Relaxed structures: Mg3CdZn2O6

One point defect at a time was put into Mg3CdZn2O6: Mg vacancy (site 1 of 3); Zn vacancy (site 2 of 2). The perfect cell has 36 atoms. Its lattice was held, and the atoms relaxed.

A neutral Mg vacancy (site 1 of 3) in Mg3CdZn2O6 (P3m1), 36-atom cell, spin-polarized, relaxed in PBE (VASP):
{"group": "P31m", "cell": {"a": 5.791, "c": 16.117}, "sites": [["Cd", "3c", 0, 0.327, 0.661], ["Mg", "1a", 0, 0, 0.1696], ["Mg", "2b", "1/3", "2/3", 0.1713], ["Mg", "2b", "1/3", "2/3", 0.8411], ["Mg", "3c", 0, 0.3326, 0.3287], ["O", "1a", 0, 0, 0.0451], ["O", "1a", 0, 0, 0.3616], ["O", "1a", 0, 0, 0.7211], ["O", "2b", "1/3", "2/3", 0.0485], ["O", "2b", "1/3", "2/3", 0.3607], ["O", "2b", "1/3", "2/3", 0.7191], ["O", "3c", 0, 0.3321, 0.2059], ["O", "3c", 0, 0.3343, 0.5209], ["O", "3c", 0, 0.392, 0.8892], ["Zn", "1a", 0, 0, 0.4855], ["Zn", "2b", "1/3", "2/3", 0.4847], ["Zn", "3c", 0, 0.333, 0.0065]]}

A neutral Zn vacancy (site 2 of 2) in Mg3CdZn2O6 (P3m1), 36-atom cell, spin-polarized, relaxed in PBE (VASP):
{"group": "P31m", "cell": {"a": 5.791, "c": 16.117}, "sites": [["Cd", "3c", 0, 0.3358, 0.6631], ["Mg", "1a", 0, 0, 0.1799], ["Mg", "1a", 0, 0, 0.8474], ["Mg", "2b", "1/3", "2/3", 0.1657], ["Mg", "2b", "1/3", "2/3", 0.8516], ["Mg", "3c", 0, 0.3355, 0.3255], ["O", "1a", 0, 0, 0.0501], ["O", "1a", 0, 0, 0.3331], ["O", "1a", 0, 0, 0.7235], ["O", "2b", "1/3", "2/3", 0.0412], ["O", "2b", "1/3", "2/3", 0.361], ["O", "2b", "1/3", "2/3", 0.7283], ["O", "3c", 0, 0.3301, 0.8838], ["O", "3c", 0, 0.3443, 0.2008], ["O", "3c", 0, 0.3944, 0.5307], ["Zn", "2b", "1/3", "2/3", 0.4835], ["Zn", "3c", 0, 0.3271, 0.008]]}
